Crystal record: Hf8Ir4As3P (Cm)

Hf8Ir4As3P was built from Hf2NiP (P21/m) by replacing 75% of the P by As in an ordered pattern, then replacing Ni by Ir.

r2SCAN: meta-GGA DFT (our DFT code), gave the structure
HSE06: hybrid DFT (our DFT code), at the r2SCAN geometry
PBEsol: plane-wave DFT (our DFT code), relaxed for itself
PET-OMat-S: machine-learned potential, relaxed for itself

Computing times, on virtual CPUs of a shared AMD EPYC server
Method | k-points | One run
r2SCAN (our DFT code) | 6×6×5 | 2.9 min on 4 CPUs
r2SCAN (VASP) | 6×6×5 | not given
PBEsol (our DFT code) | 6×6×5 | 2.6 min on 2 CPUs
TM (VASP) | 6×6×5 | not given
r2SCAN+rVV10 (our DFT code) | 6×6×5 | 2.6 min on 2 CPUs
HSE06 (our DFT code) | 6×6×5 | 3.1 min on 16 CPUs
PET-OMat-S | n/a | under 1 s on 1 CPU
One run is the wall time to compute the 16-atom cell from scratch, at fixed geometry with those k-points, plus any analysis of its bands, orbitals and charges, which differs between methods.

The formation energy's elemental references include orthorhombic P. HSE06 tends to make a metal's bands too wide and its moments too large, so a GGA is often nearer to measurement. The density of states is a broadened average over interpolated bands, and can be 20% or more from the value at the Fermi level itself.

The crystal is monoclinic, Cm (No. 8), with a = 10.647 Å, b = 7.669 Å, c = 7.794 Å, β = 111.6°. Its sites are As 4b (0.0306, 0.249, 0.701), 2a (0.2198, 0, 0.300); P 2a (0.7162, 0, 0.297); Ir 4b (0.0451, 0.253, 0.209), 2a (0.2086, 0, 0.793), 2a (0.7087, 0, 0.794); Hf 4b (0.2610, 0.254, 0.581), 2a (0.9825, 0, 0.413), 2a (0.4893, 0, 0.415), 4b (0.2736, 0.252, 0.063), 2a (0.9775, 0, 0.940), 2a (0.4768, 0, 0.940).

At 0 K, PET-OMat-S finds no imaginary vibration in a supercell of 64 atoms.

Method | Formation energy (eV/atom) | Volume per atom (Å³) | Bulk modulus (GPa) | Density of states within 0.4 eV of E_F (states/eV per atom)
r2SCAN | −1.055 | 18.49 | n/a | 0.51
HSE06 | n/a | n/a | n/a | 0.39
PBEsol | −0.957 | 18.05 | n/a | 0.60
PET-OMat-S | −0.952 | 18.72 | 147 | n/a

It has no band gap in r2SCAN. It has none in HSE06 either.